Relaxed structures: ScTi2Ru3

One point defect at a time was put into ScTi2Ru3: Sc vacancy; Ru vacancy (next to 6 Ru and 8 Ti); Ti-on-Ru antisite (next to 6 Ru, 4 Sc and 4 Ti). The perfect cell has 54 atoms. Its lattice was held, and the atoms relaxed.

ScTi2Ru3 (P4/mmm), relaxed in PBEsol:
{"group": "P4/mmm", "cell": {"a": 3.075, "c": 9.332}, "sites": [["Ru", "1d", 0.5, 0.5, 0.5], ["Ru", "2h", 0.5, 0.5, 0.1801], ["Sc", "1a", 0, 0, 0], ["Ti", "2g", 0, 0, 0.3351]]}

A neutral Sc vacancy in ScTi2Ru3 (P4/mmm), 54-atom cell, relaxed in r2SCAN:
{"group": "P4/mmm", "cell": {"a": 9.289, "c": 9.402}, "sites": [["Ru", "1d", 0.5, 0.5, 0.5], ["Ru", "2h", 0.5, 0.5, 0.1796], ["Ru", "4k", 0.1666, 0.1666, 0.5], ["Ru", "4o", 0.1663, 0.5, 0.5], ["Ru", "8r", 0.166, 0.166, 0.1827], ["Ru", "8t", 0.1654, 0.5, 0.1793], ["Sc", "4j", 0.3327, 0.3327, 0], ["Sc", "4l", 0, 0.3235, 0], ["Ti", "2g", 0, 0, 0.3315], ["Ti", "8r", 0.3329, 0.3329, 0.3344], ["Ti", "8s", 0, 0.3329, 0.3347]]}

A neutral Sc vacancy in ScTi2Ru3 (P4/mmm), 54-atom cell, relaxed in PBEsol:
{"group": "P4/mmm", "cell": {"a": 9.225, "c": 9.332}, "sites": [["Ru", "1d", 0.5, 0.5, 0.5], ["Ru", "2h", 0.5, 0.5, 0.179], ["Ru", "4k", 0.1666, 0.1666, 0.5], ["Ru", "4o", 0.1663, 0.5, 0.5], ["Ru", "8r", 0.1657, 0.1657, 0.1818], ["Ru", "8t", 0.1654, 0.5, 0.1788], ["Sc", "4j", 0.3325, 0.3325, 0], ["Sc", "4l", 0, 0.3235, 0], ["Ti", "2g", 0, 0, 0.3313], ["Ti", "8r", 0.3329, 0.3329, 0.3344], ["Ti", "8s", 0, 0.3327, 0.3345]]}

A neutral Ru vacancy (next to 6 Ru and 8 Ti) in ScTi2Ru3 (P4/mmm), 54-atom cell, relaxed in r2SCAN:
{"group": "P4/mmm", "cell": {"a": 9.289, "c": 9.402}, "sites": [["Ru", "2g", 0, 0, 0.1849], ["Ru", "4k", 0.3329, 0.3329, 0.5], ["Ru", "4m", 0, 0.3338, 0.5], ["Ru", "8r", 0.3325, 0.3325, 0.1815], ["Ru", "8s", 0, 0.3322, 0.1817], ["Sc", "1c", 0.5, 0.5, 0], ["Sc", "4j", 0.1667, 0.1667, 0], ["Sc", "4n", 0.1664, 0.5, 0], ["Ti", "2h", 0.5, 0.5, 0.3352], ["Ti", "8r", 0.1659, 0.1659, 0.3369], ["Ti", "8t", 0.1671, 0.5, 0.3346]]}

A neutral Ru vacancy (next to 6 Ru and 8 Ti) in ScTi2Ru3 (P4/mmm), 54-atom cell, relaxed in PBEsol:
{"group": "P4/mmm", "cell": {"a": 9.225, "c": 9.332}, "sites": [["Ru", "2g", 0, 0, 0.1839], ["Ru", "4k", 0.3328, 0.3328, 0.5], ["Ru", "4m", 0, 0.334, 0.5], ["Ru", "8r", 0.3325, 0.3325, 0.1809], ["Ru", "8s", 0, 0.3322, 0.1811], ["Sc", "1c", 0.5, 0.5, 0], ["Sc", "4j", 0.1667, 0.1667, 0], ["Sc", "4n", 0.1664, 0.5, 0], ["Ti", "2h", 0.5, 0.5, 0.3352], ["Ti", "8r", 0.1655, 0.1655, 0.3373], ["Ti", "8t", 0.167, 0.5, 0.3347]]}

A neutral Ti-on-Ru antisite (next to 6 Ru, 4 Sc and 4 Ti) in ScTi2Ru3 (P4/mmm), 54-atom cell, relaxed in r2SCAN:
{"group": "P4mm", "cell": {"a": 9.289, "c": 9.402}, "sites": [["Ru", "1a", 0, 0, 0.4926], ["Ru", "1a", 0, 0, 0.8185], ["Ru", "4d", 0.3335, 0.3335, 0.4999], ["Ru", "4d", 0.3337, 0.3337, 0.1807], ["Ru", "4d", 0.3338, 0.3338, 0.8185], ["Ru", "4e", 0, 0.3259, 0.1813], ["Ru", "4e", 0, 0.3338, 0.8185], ["Ru", "4e", 0, 0.3344, 0.5006], ["Sc", "1b", 0.5, 0.5, 0.0009], ["Sc", "4d", 0.1711, 0.1711, 0.9939], ["Sc", "4f", 0.166, 0.5, 0.0008], ["Ti", "1a", 0, 0, 0.1811], ["Ti", "1b", 0.5, 0.5, 0.3344], ["Ti", "1b", 0.5, 0.5, 0.6664], ["Ti", "4d", 0.1666, 0.1666, 0.6655], ["Ti", "4d", 0.1726, 0.1726, 0.3414], ["Ti", "4f", 0.1661, 0.5, 0.6654], ["Ti", "4f", 0.1667, 0.5, 0.3351]]}

A neutral Ti-on-Ru antisite (next to 6 Ru, 4 Sc and 4 Ti) in ScTi2Ru3 (P4/mmm), 54-atom cell, relaxed in PBEsol:
{"group": "P4mm", "cell": {"a": 9.225, "c": 9.332}, "sites": [["Ru", "1a", 0, 0, 0.4948], ["Ru", "1a", 0, 0, 0.8193], ["Ru", "4d", 0.3334, 0.3334, 0.4999], ["Ru", "4d", 0.3337, 0.3337, 0.8192], ["Ru", "4d", 0.3338, 0.3338, 0.18], ["Ru", "4e", 0, 0.3276, 0.1806], ["Ru", "4e", 0, 0.3338, 0.8192], ["Ru", "4e", 0, 0.3343, 0.5006], ["Sc", "1b", 0.5, 0.5, 0.0008], ["Sc", "4d", 0.1706, 0.1706, 0.9947], ["Sc", "4f", 0.1661, 0.5, 0.0006], ["Ti", "1a", 0, 0, 0.1798], ["Ti", "1b", 0.5, 0.5, 0.3344], ["Ti", "1b", 0.5, 0.5, 0.666], ["Ti", "4d", 0.1666, 0.1666, 0.6654], ["Ti", "4d", 0.1715, 0.1715, 0.3406], ["Ti", "4f", 0.1662, 0.5, 0.6653], ["Ti", "4f", "1/6", 0.5, 0.3352]]}
